Relaxed structures: B3N2P

One point defect at a time was put into B3N2P: P vacancy (site 2 of 2); B-on-P antisite (site 2 of 2). The perfect cell has 36 atoms. Its lattice was held, and the atoms relaxed.

B3N2P (Cm), relaxed in PBE (VASP):
{"group": "Cm", "cell": {"a": 10.474, "b": 2.778, "c": 6.694, "beta": 105.9}, "sites": [["B", "2a", 0.0312, 0.5, 0.0914], ["B", "2a", 0.0963, 0.5, 0.708], ["B", "2a", 0.2274, 0, 0.4725], ["B", "2a", 0.2977, 0, 0.0852], ["B", "2a", 0.4005, 0.5, 0.7549], ["B", "2a", 0.4471, 0.5, 0.3916], ["N", "2a", 0.091, 0, 0.5687], ["N", "2a", 0.3241, 0.5, 0.5178], ["N", "2a", 0.4337, 0, 0.2517], ["N", "2a", 0.4837, 0, 0.8259], ["P", "2a", 0.1476, 0, 0.182], ["P", "2a", 0.2698, 0.5, 0.9004]]}

A neutral P vacancy (site 2 of 2) in B3N2P (Cm), 36-atom cell, spin-polarized, relaxed in PBE (VASP):
35
Lattice="-5.2372 -4.1668 -0.0105 5.2372 -4.1668 0.0105 -1.8471 0 6.4342" pbc="T T T"
B 0.19 -6.526 0.569
B 2.938 -5.556 0.649
B 0.19 -4.585 0.569
B -2.285 -4.175 0.564
B 2.952 -2.769 0.575
B 0.192 -1.389 0.593
P -4.054 -3.982 1.137
P 1.183 -2.963 1.148
N -1.164 -6.9 1.626
N -1.164 -4.212 1.626
N -1.169 -1.389 1.642
B -1.287 -5.556 2.491
B 3.988 -4.153 2.537
B -1.249 -2.792 2.526
B -3.749 -4.148 3.006
B 1.488 -2.796 3.017
B 1.607 -5.556 3.126
N -2.838 -5.556 3.277
N 2.433 -4.191 3.344
N -2.804 -2.753 3.334
N -0.015 -5.556 3.6
N -5.33 -4.162 3.652
N -0.093 -2.782 3.663
B -0.289 -6.939 4.537
B -0.289 -4.173 4.537
B -0.301 -1.389 4.564
B -2.474 -5.556 4.792
B 2.796 -4.17 4.899
B -2.442 -2.775 4.889
N -1.704 -6.902 5.258
N -1.704 -4.21 5.258
N -1.696 -1.389 5.33
P -4.093 -5.556 5.794
P -4.109 -2.759 5.845
P 1.128 -4.185 5.855

A neutral B-on-P antisite (site 2 of 2) in B3N2P (Cm), 36-atom cell, relaxed in PBE (VASP):
36
Lattice="-5.2372 -4.1668 -0.0105 5.2372 -4.1668 0.0105 -1.8471 0 6.4342" pbc="T T T"
B -2.281 -4.154 0.543
B 0.167 -6.707 0.567
B 0.167 -4.404 0.567
B 2.956 -2.791 0.553
B 0.161 -1.389 0.598
B 2.865 -5.556 0.659
P -4.007 -4.05 1.171
P 1.23 -2.894 1.181
B 1.35 -5.556 1.261
N -1.139 -6.909 1.578
N -1.139 -4.203 1.578
N -1.143 -1.389 1.611
B -1.269 -5.556 2.508
B 3.977 -4.162 2.537
B -1.261 -2.783 2.527
B 1.523 -5.556 2.935
B -3.715 -4.145 3.038
B 1.522 -2.8 3.048
N -2.816 -5.556 3.304
N 2.463 -4.156 3.347
N -2.774 -2.789 3.336
N -0.116 -5.556 3.642
N -5.338 -4.155 3.655
N -0.101 -2.789 3.665
B -0.314 -6.917 4.55
B -0.314 -4.195 4.55
B -0.317 -1.389 4.554
B -2.471 -5.556 4.83
B 2.785 -4.171 4.877
B -2.452 -2.773 4.867
N -1.715 -6.908 5.327
N -1.715 -4.204 5.327
N -1.703 -1.389 5.334
P -4.111 -5.556 5.779
P 1.137 -4.214 5.806
P -4.1 -2.731 5.796
